Relaxed structures: SnSi2GeO8

One point defect at a time was put into SnSi2GeO8: O vacancy (site 2 of 8); O vacancy (site 6 of 8). The perfect cell has 24 atoms. Its lattice was held, and the atoms relaxed.

A neutral O vacancy (site 2 of 8) in SnSi2GeO8 (P1), 24-atom cell, relaxed in r2SCAN:
23
Lattice="4.9937 -0.0163 5.0026 -5.0473 -0.0071 5.0072 0.0192 -7.2238 -5.0087" pbc="T T T"
Ge 1.61 -5.528 -1.707
O 0.663 -6.893 -1.183
O -1.744 -5.828 -1.069
Si -0.901 -7.208 -0.931
O 1.183 -4.048 -0.882
Sn 0.899 -3.701 1.008
O -0.876 -3.066 1.326
O 2.111 -2.234 1.376
O -3.714 -5.145 1.636
Si -1.693 -1.685 1.585
O 1.483 -5.356 1.82
O 3.887 -1.334 3.097
O -1.414 -1.157 3.096
O -1.778 -6.002 3.609
Ge 1.573 -5.494 3.571
O 0.658 -6.889 4.052
O 0.993 -3.952 4.12
O -1.062 -0.535 5.601
O 3.78 -0.522 5.583
Sn 0.485 -3.454 5.992
O 1.752 -2.008 6.399
Si -1.442 -1.747 6.578
Si -0.925 -0.064 9.093

A neutral O vacancy (site 2 of 8) in SnSi2GeO8 (P1), 24-atom cell, relaxed in PBEsol:
23
Lattice="5.0137 -0.0143 5.0361 -5.0629 -0.0147 5.0363 0.01 -7.291 -5.0361" pbc="T T T"
Ge 1.595 -5.573 -1.699
O 0.653 -6.953 -1.176
O -1.769 -5.89 -1.064
Si -0.921 -7.277 -0.946
O 1.177 -4.081 -0.873
Sn 0.914 -3.741 1.031
O -0.868 -3.096 1.33
O 2.135 -2.273 1.388
Si -1.685 -1.704 1.579
O -3.74 -5.197 1.662
O 1.477 -5.406 1.85
O 3.911 -1.333 3.099
O -1.406 -1.16 3.091
O -1.798 -6.06 3.633
Ge 1.559 -5.544 3.613
O 0.648 -6.955 4.085
O 0.984 -3.991 4.165
O -1.068 -0.562 5.613
O 3.787 -0.535 5.597
Sn 0.503 -3.487 6.052
O 1.77 -2.033 6.444
Si -1.429 -1.774 6.606
Si -0.934 -0.066 9.135

A neutral O vacancy (site 6 of 8) in SnSi2GeO8 (P1), 24-atom cell, relaxed in r2SCAN:
23
Lattice="4.9937 -0.0163 5.0026 -5.0473 -0.0071 5.0072 0.0192 -7.2238 -5.0087" pbc="T T T"
Ge 1.529 -5.429 -1.542
O 0.274 -6.534 -1.051
Si -1.185 -7.166 -0.946
O 1.244 -3.909 -0.756
Sn 0.996 -3.703 1.186
O -0.887 -3.231 1.428
O 1.792 -1.994 1.618
Si -1.6 -1.778 1.583
O 1.683 -5.439 1.731
O -3.685 -5.207 1.749
O 3.9 -1.29 3.019
O -1.376 -1.209 3.089
Ge 1.916 -5.767 3.463
O -1.96 -6.103 3.802
O 0.578 -6.766 3.988
O 1.445 -4.101 3.977
Si 4.11 -0.083 4.076
O 3.935 -0.678 5.565
O -1.443 -0.395 5.585
Sn 0.895 -3.596 5.78
O -0.953 -3.027 5.989
O 1.807 -1.993 6.348
Si -1.676 -1.679 6.555

A neutral O vacancy (site 6 of 8) in SnSi2GeO8 (P1), 24-atom cell, relaxed in PBEsol:
23
Lattice="5.0137 -0.0143 5.0361 -5.0629 -0.0147 5.0363 0.01 -7.291 -5.0361" pbc="T T T"
Ge 1.504 -5.468 -1.531
Si -1.217 -7.227 -0.964
O 0.228 -6.536 -0.984
O 1.284 -3.928 -0.745
Sn 1.015 -3.741 1.204
O -0.877 -3.272 1.441
Si -1.59 -1.81 1.577
O 1.814 -2.035 1.668
O 1.677 -5.488 1.762
O -3.751 -5.274 1.78
O -1.326 -1.19 3.063
Ge 1.902 -5.818 3.504
O -2.005 -6.196 3.806
O 1.486 -4.137 4.033
O 0.549 -6.794 4.056
O 3.923 -0.726 5.547
O -1.502 -0.424 5.582
Sn 0.915 -3.641 5.839
O -0.944 -3.061 5.991
O 1.821 -2.039 6.439
Si -1.667 -1.712 6.571
O -1.088 -1.298 8.021
Si -0.949 -0.101 9.111
